Hexagonal Mo3Pt2 from first principles

The starting structure is that of Pt2Si3 (P6_3/mmc), with Si replaced by Mo.

Our DFT code relaxed the cell in PBEsol, with our DFT code's soft PAW datasets, plane waves to 420 eV, Gaussian smearing of 0.1 eV. That geometry also served for the hybrid HSE06 (our DFT code) and r2SCAN (GPAW). A copy was also relaxed with the machine-learned potential SevenNet-0.

Computing times, on virtual CPUs of a shared AMD EPYC server
Method | k-points | One run
PBEsol (our DFT code) | 9×9×2 | 24 s on 1 CPU
r2SCAN (GPAW) | 9×9×2 | not given
rMS-RPBEl (VASP) | 9×9×2 | not given
HSE06 (our DFT code) | 9×9×2 | 85 s on 6 CPUs
SevenNet-0 | n/a | under 1 s on 1 CPU
PBEsol+DMFT (w2dynamics) | 10×10×2 | not given
One run is the wall time to compute the 10-atom cell from scratch, at fixed geometry with those k-points, plus any analysis of its bands, orbitals and charges, which differs between methods. DMFT's k-points and times are for primitive cells, which can have fewer atoms, and one run covers its bands and all the iterations of its loop.

A machine-learned potential finds that this structure, once disturbed, distorts and gains at least 664 meV per atom. PBEsol: This metal's phonons change too much with the k-mesh or smearing to give. HSE06 tends to make a metal's bands too wide and its moments too large, so a GGA is often nearer to measurement. The density of states is a broadened average over interpolated bands, and can be 20% or more from the value at the Fermi level itself.

data_Mo3Pt2
_symmetry_space_group_name_H-M 'P63/mmc'
_symmetry_Int_Tables_number 194
_cell_length_a 3.863
_cell_length_b 3.863
_cell_length_c 13.711
_cell_angle_alpha 90
_cell_angle_beta 90
_cell_angle_gamma 120
loop_
_atom_site_label
_atom_site_fract_x
_atom_site_fract_y
_atom_site_fract_z
Mo1 0.6667 0.3333 0.0472
Mo2 0 0 0.25
Pt1 0.3333 0.6667 0.1523

Property | Method and value
Formation energy (eV/atom) | PBEsol gives 0.578, SevenNet-0 gives 0.249
Volume per atom (Å³) | PBEsol gives 17.72, SevenNet-0 gives 18.46
Density of states at E_F (states/eV per atom) | PBEsol gives 1.29, HSE06 gives 0.94, r2SCAN gives 1.17

It has no band gap in PBEsol, and the states at the Fermi level are mainly Mo d. It has none in HSE06 either. The force field EAM has no result, as it relaxes the crystal to another structure. Dynamical mean-field theory (PBEsol+DMFT in w2dynamics; U = 3.2 eV and J = 0.53 eV on Mo d) describes the paramagnet at 600 K. Such results depend on U and J. The paramagnet is a Fermi liquid. It has a mass enhancement of 1.2 and no large unscreened d moment.

At 0 K, PBEsol finds it unstable against strain. In PBEsol it is unstable against its elements.